Relaxed structures: Cu3Sn

The amount of Pt in Cu3Sn was varied, by putting it in place of one Cu atom in cells of 24, 16 and 8 atoms. In each cell the atoms and the lattice relaxed.

Pt substituting for Cu in Cu3Sn (P63/mmc), 5.56% Pt, relaxed in r2SCAN (VASP):
24
Lattice="5.531 0.0134 4.2953 -2.7539 4.7967 4.2953 -2.774 -4.8048 4.2914" pbc="T T T"
Cu -1.278 -0.759 3.217
Cu 1.295 -0.726 3.228
Cu -0.014 1.458 3.218
Sn -2.745 -1.615 5.334
Cu -1.514 -4.046 5.394
Sn 2.751 -1.585 5.368
Cu -0.001 -1.481 5.363
Cu -1.278 0.741 5.367
Cu 1.285 0.746 5.372
Cu 4.229 0.744 5.36
Sn 0.029 3.189 5.401
Cu -2.788 3.284 5.398
Cu 2.723 -3.289 7.517
Sn -0.036 -3.179 7.513
Pt -4.144 -0.807 7.513
Cu 1.278 -0.754 7.507
Cu -1.267 -0.713 7.517
Cu 0.021 1.491 7.518
Sn -2.736 1.6 7.518
Sn 2.78 1.587 7.512
Cu 1.458 4.087 7.514
Cu -0.025 -1.466 9.633
Cu 1.295 0.791 9.632
Cu -1.282 0.767 9.671

Pt substituting for Cu in Cu3Sn (P63/mmc), 5.56% Pt, relaxed in PBEsol (VASP):
24
Lattice="5.4959 0.0163 4.2777 -2.7338 4.7677 4.2777 -2.7586 -4.7781 4.2733" pbc="T T T"
Cu -1.279 -0.754 3.204
Cu 1.288 -0.725 3.216
Cu -0.013 1.455 3.208
Sn -2.726 -1.609 5.311
Sn 2.735 -1.576 5.345
Cu 0 -1.476 5.341
Cu -1.278 0.741 5.345
Cu 1.281 0.743 5.349
Cu 4.203 0.75 5.339
Cu -1.498 -4.022 5.372
Sn 0.033 3.171 5.38
Cu -2.765 3.261 5.376
Cu 2.708 -3.266 7.481
Sn -0.036 -3.161 7.482
Pt -4.12 -0.803 7.482
Cu -1.263 -0.712 7.482
Cu 1.275 -0.748 7.475
Cu 0.016 1.49 7.486
Sn -2.72 1.593 7.488
Sn 2.759 1.58 7.48
Cu 1.451 4.061 7.487
Cu -0.022 -1.465 9.592
Cu -1.279 0.758 9.63
Cu 1.292 0.785 9.592

Pt substituting for Cu in Cu3Sn (P63/mmc), 8.33% Pt, relaxed in r2SCAN (VASP):
16
Lattice="5.5268 0.0139 0 -2.7514 4.7933 0 0 0 8.6418" pbc="T T T"
Cu 1.278 0.774 1.047
Sn 0.022 3.192 1.036
Cu 2.745 3.313 1.047
Cu 4.237 0.759 1.058
Cu -0.017 1.49 3.241
Sn 2.769 1.606 3.241
Pt -1.367 3.994 3.241
Cu 1.477 4.077 3.241
Cu 1.278 0.774 5.434
Cu 4.237 0.759 5.423
Sn 0.022 3.192 5.446
Cu 2.745 3.313 5.434
Cu -0.011 1.473 7.562
Sn 2.759 1.612 7.562
Cu -1.466 4.051 7.562
Cu 1.495 4.08 7.562

Pt substituting for Cu in Cu3Sn (P63/mmc), 8.33% Pt, relaxed in PBEsol (VASP):
16
Lattice="5.493 0.0186 0 -2.7304 4.7664 0 0 0 8.6" pbc="T T T"
Cu 1.275 0.769 1.043
Sn 0.028 3.174 1.029
Cu 2.734 3.296 1.043
Cu 4.207 0.761 1.057
Cu -0.017 1.488 3.225
Sn 2.75 1.602 3.225
Pt -1.358 3.974 3.225
Cu 1.466 4.056 3.225
Cu 1.275 0.769 5.407
Cu 4.207 0.761 5.393
Sn 0.028 3.174 5.421
Cu 2.734 3.296 5.407
Cu -0.01 1.467 7.525
Sn 2.744 1.606 7.525
Cu -1.448 4.026 7.525
Cu 1.487 4.06 7.525

Pt substituting for Cu in Cu3Sn (P63/mmc), 16.7% Pt, relaxed in r2SCAN (VASP):
8
Lattice="0 0 4.3315 5.5494 0.0415 0 -2.7387 4.8267 0" pbc="T T T"
Cu 1.276 0.816 1.083
Cu 4.258 0.787 1.083
Sn 0.059 3.211 1.083
Cu 2.742 3.355 1.083
Cu -0.03 1.485 3.249
Sn 2.783 1.639 3.249
Pt -1.356 4.029 3.249
Cu 1.51 4.152 3.249

Pt substituting for Cu in Cu3Sn (P63/mmc), 16.7% Pt, relaxed in PBEsol (VASP):
8
Lattice="0 0 4.313 5.5107 0.0483 0 -2.7135 4.7966 0" pbc="T T T"
Cu 1.274 0.807 1.078
Cu 4.222 0.792 1.078
Sn 0.068 3.191 1.078
Cu 2.735 3.338 1.078
Cu -0.029 1.482 3.235
Sn 2.762 1.635 3.235
Pt -1.344 4.006 3.235
Cu 1.499 4.128 3.235
